Relaxed structures: Pt2B

In Pt2B, every Pt atom was replaced by Rh or Ag. Each began in the structure of Pt2B, and the atoms and the lattice relaxed within its symmetry.

Pt2B (Pnnm), relaxed in SG4 (VASP):
{"group": "Pnnm", "cell": {"a": 4.254, "b": 5.561, "c": 3.252}, "sites": [["B", "2a", 0, 0, 0], ["Pt", "4g", 0.2496, 0.836, 0.5]]}

Pt2B (Pnnm), relaxed in HSE12 (our DFT code):
{"group": "Pnnm", "cell": {"a": 4.331, "b": 5.536, "c": 3.229}, "sites": [["B", "2a", 0, 0, 0], ["Pt", "4g", 0.2451, 0.8368, 0.5]]}

Pt2B (Pnnm), relaxed in optB88-vdW (SIESTA):
{"group": "Pnnm", "cell": {"a": 4.343, "b": 5.643, "c": 3.29}, "sites": [["B", "2a", 0, 0, 0], ["Pt", "4g", 0.2494, 0.3371, 0]]}

Ag2B (Pnnm), unstable to distortion according to a learned potential, relaxed in optB88-vdW (SIESTA):
{"group": "Pnnm", "cell": {"a": 4.56, "b": 5.477, "c": 3.707}, "sites": [["Ag", "4g", 0.1102, 0.756, 0.5], ["B", "2a", 0, 0, 0]]}

Ag2B (Pnnm), held on the lattice of Pt2B, relaxed in r2SCAN (our DFT code):
{"group": "Pnnm", "cell": {"a": 4.257, "b": 5.628, "c": 3.278}, "sites": [["Ag", "4g", 0.2454, 0.3343, 0], ["B", "2a", 0, 0, 0]]}

Ag2B (Pnnm), held on the lattice of Pt2B, relaxed in PBEsol (our DFT code):
{"group": "Pnnm", "cell": {"a": 4.241, "b": 5.582, "c": 3.261}, "sites": [["Ag", "4g", 0.2452, 0.3347, 0], ["B", "2a", 0, 0, 0]]}

Ag2B (Pnnm), held on the lattice of Pt2B, relaxed in SG4 (VASP):
{"group": "Pnnm", "cell": {"a": 4.254, "b": 5.562, "c": 3.253}, "sites": [["Ag", "4g", 0.2446, 0.3349, 0], ["B", "2a", 0, 0, 0]]}

Ag2B (Pnnm), held on the lattice of Pt2B, relaxed in HSE06 (our DFT code):
{"group": "Pnnm", "cell": {"a": 4.32, "b": 5.553, "c": 3.239}, "sites": [["Ag", "4g", 0.2434, 0.3347, 0], ["B", "2a", 0, 0, 0]]}

Ag2B (Pnnm), held on the lattice of Pt2B, relaxed in HSE12 (our DFT code):
{"group": "Pnnm", "cell": {"a": 4.331, "b": 5.536, "c": 3.229}, "sites": [["Ag", "4g", 0.2429, 0.3349, 0], ["B", "2a", 0, 0, 0]]}

Ag2B (Pnnm), held on the lattice of Pt2B, relaxed in optB88-vdW (SIESTA):
{"group": "Pnnm", "cell": {"a": 4.343, "b": 5.642, "c": 3.29}, "sites": [["Ag", "4g", 0.2402, 0.3355, 0], ["B", "2a", 0, 0, 0]]}
